Relaxed structures: Zr2TiN3

In Zr2TiN3, every Zr atom was replaced by Mo or Hf. Each began in the structure of Zr2TiN3, and the atoms and the lattice relaxed within its symmetry.

Hf2TiN3 (P2/m), relaxed in PBE (VASP):
{"group": "P2/m", "cell": {"a": 5.469, "b": 3.153, "c": 7.708, "beta": 90.01}, "sites": [["Hf", "1b", 0, 0.5, 0], ["Hf", "1d", 0.5, 0, 0], ["Hf", "2m", 0.1714, 0, 0.6606], ["N", "1f", 0, 0.5, 0.5], ["N", "1g", 0.5, 0, 0.5], ["N", "2m", 0.168, 0, 0.1708], ["N", "2n", 0.3341, 0.5, 0.8316], ["Ti", "2n", 0.3393, 0.5, 0.3348]]}

Mo2TiN3 (P2/m), held on the lattice of Zr2TiN3, relaxed in PBE (VASP):
{"group": "P2/m", "cell": {"a": 5.512, "b": 3.179, "c": 7.794, "beta": 90.07}, "sites": [["Mo", "1b", 0, 0.5, 0], ["Mo", "1d", 0.5, 0, 0], ["Mo", "2m", 0.1814, 0, 0.3041], ["N", "1f", 0, 0.5, 0.5], ["N", "1g", 0.5, 0, 0.5], ["N", "2m", 0.1772, 0, 0.825], ["N", "2n", 0.3397, 0.5, 0.1597], ["Ti", "2n", 0.3034, 0.5, 0.6347]]}
